Relaxed structures: MgTiN2

In MgTiN2, every Mg atom was replaced by Ca or Zn. Each began in the structure of MgTiN2, and the atoms and the lattice relaxed within its symmetry.

MgTiN2 (I41/amd), unstable to distortion according to a learned potential, relaxed in PBEsol (VASP):
{"group": "I4_1/amd", "origin": 2, "cell": {"a": 4.225, "c": 8.592}, "sites": [["Mg", "4b", 0, 0.25, 0.375], ["N", "8e", 0, 0.25, 0.1131], ["Ti", "4a", 0, 0.25, 0.875]]}

MgTiN2 (I41/amd), unstable to distortion according to a learned potential, relaxed in LDA (Quantum ESPRESSO):
{"group": "I4_1/amd", "origin": 2, "cell": {"a": 4.188, "c": 8.517}, "sites": [["Mg", "4b", 0, 0.25, 0.375], ["N", "8e", 0, 0.25, 0.1135], ["Ti", "4a", 0, 0.25, 0.875]]}

MgTiN2 (I41/amd), unstable to distortion according to a learned potential, relaxed in TM (VASP):
{"group": "I4_1/amd", "origin": 2, "cell": {"a": 4.242, "c": 8.61}, "sites": [["Mg", "4b", 0, 0.25, 0.375], ["N", "8e", 0, 0.25, 0.1143], ["Ti", "4a", 0, 0.25, 0.875]]}

MgTiN2 (I41/amd), unstable to distortion according to a learned potential, relaxed in HSE06 (our DFT code):
{"group": "I4_1/amd", "origin": 2, "cell": {"a": 4.222, "c": 8.607}, "sites": [["Mg", "4b", 0, 0.25, 0.375], ["N", "8e", 0, 0.25, 0.1115], ["Ti", "4a", 0, 0.25, 0.875]]}

CaTiN2 (I41/amd), unstable to distortion according to a learned potential, relaxed in r2SCAN (VASP):
{"group": "I4_1/amd", "origin": 2, "cell": {"a": 4.569, "c": 9.018}, "sites": [["Ca", "4b", 0, 0.25, 0.375], ["N", "8e", 0, 0.25, 0.0992], ["Ti", "4a", 0, 0.25, 0.875]]}

CaTiN2 (I41/amd), unstable to distortion according to a learned potential, relaxed in PBEsol (VASP):
{"group": "I4_1/amd", "origin": 2, "cell": {"a": 4.521, "c": 8.967}, "sites": [["Ca", "4b", 0, 0.25, 0.375], ["N", "8e", 0, 0.25, 0.1004], ["Ti", "4a", 0, 0.25, 0.875]]}

CaTiN2 (I41/amd), unstable to distortion according to a learned potential, relaxed in HSE06 (our DFT code):
{"group": "I4_1/amd", "origin": 2, "cell": {"a": 4.549, "c": 8.958}, "sites": [["Ca", "4b", 0, 0.25, 0.375], ["N", "8e", 0, 0.25, 0.0981], ["Ti", "4a", 0, 0.25, 0.875]]}

ZnTiN2 (I41/amd), unstable to distortion according to a learned potential, relaxed in PBEsol (VASP):
{"group": "I4_1/amd", "origin": 2, "cell": {"a": 4.189, "c": 8.852}, "sites": [["N", "8e", 0, 0.25, 0.1073], ["Ti", "4a", 0, 0.25, 0.875], ["Zn", "4b", 0, 0.25, 0.375]]}

ZnTiN2 (I41/amd), unstable to distortion according to a learned potential, relaxed in LDA (Quantum ESPRESSO):
{"group": "I4_1/amd", "origin": 2, "cell": {"a": 4.152, "c": 8.755}, "sites": [["N", "8e", 0, 0.25, 0.1081], ["Ti", "4a", 0, 0.25, 0.875], ["Zn", "4b", 0, 0.25, 0.375]]}

ZnTiN2 (I41/amd), unstable to distortion according to a learned potential, relaxed in TM (VASP):
{"group": "I4_1/amd", "origin": 2, "cell": {"a": 4.219, "c": 8.843}, "sites": [["N", "8e", 0, 0.25, 0.1084], ["Ti", "4a", 0, 0.25, 0.875], ["Zn", "4b", 0, 0.25, 0.375]]}

ZnTiN2 (I41/amd), unstable to distortion according to a learned potential, relaxed in HSE06 (our DFT code):
{"group": "I4_1/amd", "origin": 2, "cell": {"a": 4.189, "c": 8.918}, "sites": [["N", "8e", 0, 0.25, 0.1045], ["Ti", "4a", 0, 0.25, 0.875], ["Zn", "4b", 0, 0.25, 0.375]]}
